Relaxed structures: FeCoSi4

A uniaxial stress strained FeCoSi4 along [1-100]. Positive strain is tensile. Indices refer to the conventional cell of the ordered crystal (R-3m). On the cubic axes of the simpler crystal in which Fe and Co aren't told apart, [1-100] is of the type <211>. The atoms and the rest of the lattice relaxed, so that the only stress is the imposed one.

FeCoSi4 (R-3m), -2.4% uniaxial strain along [1-100], relaxed in PBEsol (GPAW):
{"group": "C2/m", "cell": {"a": 6.39, "b": 3.812, "c": 6.559, "beta": 108.25}, "sites": [["Co", "2a", 0, 0, 0], ["Fe", "2d", 0, 0.5, 0.5], ["Si", "4i", 0.1203, 0, 0.3709], ["Si", "4i", 0.1214, 0.5, 0.8726]]}

FeCoSi4 (R-3m), -1.2% uniaxial strain along [1-100], relaxed in PBEsol (GPAW):
{"group": "C2/m", "cell": {"a": 6.468, "b": 3.798, "c": 6.543, "beta": 108.86}, "sites": [["Co", "2a", 0, 0, 0], ["Fe", "2d", 0, 0.5, 0.5], ["Si", "4i", 0.1227, 0, 0.3732], ["Si", "4i", 0.1235, 0.5, 0.8746]]}

FeCoSi4 (R-3m), +1.2% uniaxial strain along [1-100], relaxed in PBEsol (GPAW):
{"group": "C2/m", "cell": {"a": 6.625, "b": 3.756, "c": 6.545, "beta": 110.07}, "sites": [["Co", "2a", 0, 0, 0], ["Fe", "2d", 0, 0.5, 0.5], ["Si", "4i", 0.1272, 0.5, 0.8769], ["Si", "4i", 0.1273, 0, 0.3762]]}

FeCoSi4 (R-3m), +2.4% uniaxial strain along [1-100], relaxed in PBEsol (GPAW):
{"group": "C2/m", "cell": {"a": 6.704, "b": 3.724, "c": 6.57, "beta": 110.66}, "sites": [["Co", "2a", 0, 0, 0], ["Fe", "2d", 0, 0.5, 0.5], ["Si", "4i", 0.1289, 0.5, 0.8768], ["Si", "4i", 0.1293, 0, 0.3762]]}

FeCoSi4 (R-3m), +2.4% uniaxial strain along [1-100], other dimensions held, relaxed in PBEsol (GPAW):
{"group": "C2/m", "cell": {"a": 6.704, "b": 3.78, "c": 6.557, "beta": 109.93}, "sites": [["Co", "2a", 0, 0, 0], ["Fe", "2d", 0, 0.5, 0.5], ["Si", "4i", 0.1286, 0.5, 0.8779], ["Si", "4i", 0.129, 0, 0.3775]]}
